Relaxed structures: Pd2Cu13

In Pd2Cu13, every Cu atom was replaced by Li, Co, Ni or Pt. Each began in the structure of Pd2Cu13, and the atoms and the lattice relaxed within its symmetry.

Pd2Li13 (P-1), relaxed in PBEsol:
{"group": "P-1", "cell": {"a": 5.31, "b": 7.099, "c": 7.403, "alpha": 67.38, "beta": 80.6, "gamma": 81.31}, "sites": [["Li", "1a", 0, 0, 0], ["Li", "2i", 0.0298, 0.4091, 0.7126], ["Li", "2i", 0.2022, 0.1666, 0.2388], ["Li", "2i", 0.2618, 0.5958, 0.9059], ["Li", "2i", 0.2871, 0.0027, 0.6411], ["Li", "2i", 0.3995, 0.3914, 0.4272], ["Li", "2i", 0.4593, 0.7985, 0.1597], ["Pd", "2i", 0.1423, 0.7808, 0.4782]]}

Pd2Co13 (P-1), spin-polarized, relaxed in PBEsol:
{"group": "P-1", "cell": {"a": 5.558, "b": 5.618, "c": 6.12, "alpha": 68.57, "beta": 68.86, "gamma": 84.1}, "sites": [["Co", "1a", 0, 0, 0], ["Co", "2i", 0.0706, 0.7465, 0.395], ["Co", "2i", 0.2034, 0.1872, 0.2073], ["Co", "2i", 0.2713, 0.9416, 0.5988], ["Co", "2i", 0.347, 0.6758, 0.0002], ["Co", "2i", 0.3914, 0.395, 0.393], ["Co", "2i", 0.4725, 0.1272, 0.7979], ["Pd", "2i", 0.1393, 0.4672, 0.7925]]}

Pd2Ni13 (P-1), spin-polarized, relaxed in PBEsol:
{"group": "P-1", "cell": {"a": 5.562, "b": 5.598, "c": 6.118, "alpha": 68.55, "beta": 68.82, "gamma": 84.17}, "sites": [["Ni", "1a", 0, 0, 0], ["Ni", "2i", 0.0695, 0.7432, 0.3965], ["Ni", "2i", 0.2032, 0.1918, 0.2043], ["Ni", "2i", 0.2691, 0.9404, 0.5999], ["Ni", "2i", 0.3425, 0.6725, 0.001], ["Ni", "2i", 0.3948, 0.396, 0.3942], ["Ni", "2i", 0.4729, 0.129, 0.7971], ["Pd", "2i", 0.1391, 0.467, 0.7925]]}

Pd2Pt13 (P-1), relaxed in PBEsol:
{"group": "P-1", "cell": {"a": 6.184, "b": 6.186, "c": 6.769, "alpha": 68.58, "beta": 68.6, "gamma": 84.29}, "sites": [["Pd", "2i", 0.4678, 0.1336, 0.7995], ["Pt", "1a", 0, 0, 0], ["Pt", "2i", 0.0664, 0.7329, 0.3981], ["Pt", "2i", 0.1339, 0.4653, 0.7994], ["Pt", "2i", 0.2005, 0.1981, 0.201], ["Pt", "2i", 0.2662, 0.9321, 0.6005], ["Pt", "2i", 0.3331, 0.6663, 0.9986], ["Pt", "2i", 0.4012, 0.4002, 0.3984]]}

Pd2Ni13 (P-1), held on the lattice of Pd2Cu13, spin-polarized, relaxed in r2SCAN:
{"group": "P-1", "cell": {"a": 5.72, "b": 5.769, "c": 6.292, "alpha": 68.12, "beta": 68.61, "gamma": 84.04}, "sites": [["Ni", "1a", 0, 0, 0], ["Ni", "2i", 0.0691, 0.7444, 0.3951], ["Ni", "2i", 0.2052, 0.1902, 0.2047], ["Ni", "2i", 0.2691, 0.9409, 0.5964], ["Ni", "2i", 0.3434, 0.6724, 0.9985], ["Ni", "2i", 0.3946, 0.3952, 0.3933], ["Ni", "2i", 0.473, 0.1279, 0.7983], ["Pd", "2i", 0.139, 0.465, 0.792]]}

Pd2Ni13 (P-1), held on the lattice of Pd2Cu13, spin-polarized, relaxed in PBEsol:
{"group": "P-1", "cell": {"a": 5.697, "b": 5.741, "c": 6.265, "alpha": 68.16, "beta": 68.6, "gamma": 84.08}, "sites": [["Ni", "1a", 0, 0, 0], ["Ni", "2i", 0.0693, 0.7436, 0.3957], ["Ni", "2i", 0.2033, 0.1916, 0.2048], ["Ni", "2i", 0.2691, 0.9406, 0.5995], ["Ni", "2i", 0.3428, 0.6727, 0.0005], ["Ni", "2i", 0.3944, 0.3954, 0.3939], ["Ni", "2i", 0.4731, 0.1289, 0.7973], ["Pd", "2i", 0.1393, 0.4669, 0.7922]]}
